Relaxed structures: RbK2P

In RbK2P, every K atom was replaced by Na or Cs. Each began in the structure of RbK2P, and the atoms and the lattice relaxed within its symmetry.

RbK2P (Fm-3m), relaxed in HSE06 (VASP):
{"group": "Fm-3m", "cell": {"a": 8.034}, "sites": [["K", "8c", 0.25, 0.25, 0.25], ["P", "4b", 0, 0, 0.5], ["Rb", "4a", 0, 0, 0]]}

RbK2P (Fm-3m), relaxed in PBEsol (Quantum ESPRESSO):
{"group": "Fm-3m", "cell": {"a": 7.907}, "sites": [["K", "8c", 0.25, 0.25, 0.25], ["P", "4b", 0, 0, 0.5], ["Rb", "4a", 0, 0, 0]]}

RbK2P (Fm-3m), relaxed in LDA (ABINIT):
{"group": "Fm-3m", "cell": {"a": 7.738}, "sites": [["K", "8c", 0.25, 0.25, 0.25], ["P", "4b", 0, 0, 0.5], ["Rb", "4a", 0, 0, 0]]}

RbNa2P (Fm-3m), relaxed in HSE06 (VASP):
{"group": "Fm-3m", "cell": {"a": 7.352}, "sites": [["Na", "8c", 0.25, 0.25, 0.25], ["P", "4b", 0, 0, 0.5], ["Rb", "4a", 0, 0, 0]]}

RbNa2P (Fm-3m), relaxed in PBEsol (Quantum ESPRESSO):
{"group": "Fm-3m", "cell": {"a": 7.317}, "sites": [["Na", "8c", 0.25, 0.25, 0.25], ["P", "4b", 0, 0, 0.5], ["Rb", "4a", 0, 0, 0]]}

RbNa2P (Fm-3m), relaxed in LDA (ABINIT):
{"group": "Fm-3m", "cell": {"a": 7.174}, "sites": [["Na", "8c", 0.25, 0.25, 0.25], ["P", "4b", 0, 0, 0.5], ["Rb", "4a", 0, 0, 0]]}

RbCs2P (Fm-3m), unstable to distortion according to a learned potential, relaxed in HSE06 (VASP):
{"group": "Fm-3m", "cell": {"a": 8.641}, "sites": [["Cs", "8c", 0.25, 0.25, 0.25], ["P", "4b", 0, 0, 0.5], ["Rb", "4a", 0, 0, 0]]}

RbCs2P (Fm-3m), unstable to distortion according to a learned potential, relaxed in PBEsol (Quantum ESPRESSO):
{"group": "Fm-3m", "cell": {"a": 8.432}, "sites": [["Cs", "8c", 0.25, 0.25, 0.25], ["P", "4b", 0, 0, 0.5], ["Rb", "4a", 0, 0, 0]]}

RbCs2P (Fm-3m), unstable to distortion according to a learned potential, relaxed in LDA (ABINIT):
{"group": "Fm-3m", "cell": {"a": 8.244}, "sites": [["Cs", "8c", 0.25, 0.25, 0.25], ["P", "4b", 0, 0, 0.5], ["Rb", "4a", 0, 0, 0]]}
